Relaxed structures: ZnGaAlO4

In ZnGaAlO4, one Zn atom in 4 was replaced by Li or In. All runs used one cell of 28 atoms, in which the atoms and the lattice relaxed.

In substituting for Zn in ZnGaAlO4 (Imma), 1 in 4, spin-polarized, relaxed in r2SCAN:
28
Lattice="-5.8209 0 0 0 -5.9211 0 0 0 8.3311" pbc="T T T"
Ga 0 -2.932 0.039
Ga 0 -0.029 0.039
O -4.544 -4.441 0.226
O -1.277 -4.441 0.226
Zn -2.91 -1.48 1.063
O 0 -5.739 2.042
O 0 -3.143 2.042
Al -4.382 -4.441 2.127
Al -1.439 -4.441 2.127
O -2.91 -5.728 2.153
O -2.91 -3.153 2.153
Zn 0 -1.48 3.111
O -4.237 -4.441 4.022
O -1.583 -4.441 4.022
Ga -2.91 -2.944 4.123
Ga -2.91 -0.017 4.123
O -4.252 -1.48 4.285
O -1.569 -1.48 4.285
Zn 0 -4.441 5.21
O -2.91 -2.704 6.105
O -2.91 -0.257 6.105
Al -4.393 -1.48 6.208
Al -1.428 -1.48 6.208
O 0 -2.772 6.323
O 0 -0.189 6.323
In -2.91 -4.441 7.266
O -4.481 -1.48 8.173
O -1.34 -1.48 8.173

In substituting for Zn in ZnGaAlO4 (Imma), 1 in 4, spin-polarized, relaxed in PBEsol:
28
Lattice="-5.8341 0 0 0 -5.9243 0 0 0 8.3429" pbc="T T T"
Ga 0 -2.931 0.039
Ga 0 -0.031 0.039
O -4.552 -4.443 0.221
O -1.282 -4.443 0.221
Zn -2.917 -1.481 1.063
O 0 -5.745 2.046
O 0 -3.142 2.046
Al -4.392 -4.443 2.13
Al -1.442 -4.443 2.13
O -2.917 -5.733 2.15
O -2.917 -3.153 2.15
Zn 0 -1.481 3.118
O -4.25 -4.443 4.03
O -1.584 -4.443 4.03
Ga -2.917 -2.945 4.127
Ga -2.917 -0.017 4.127
O -4.264 -1.481 4.294
O -1.57 -1.481 4.294
Zn 0 -4.443 5.216
O -2.917 -2.712 6.121
O -2.917 -0.25 6.121
Al -4.405 -1.481 6.219
Al -1.429 -1.481 6.219
O 0 -2.778 6.33
O 0 -0.184 6.33
In -2.917 -4.443 7.281
O -4.486 -1.481 8.183
O -1.348 -1.481 8.183
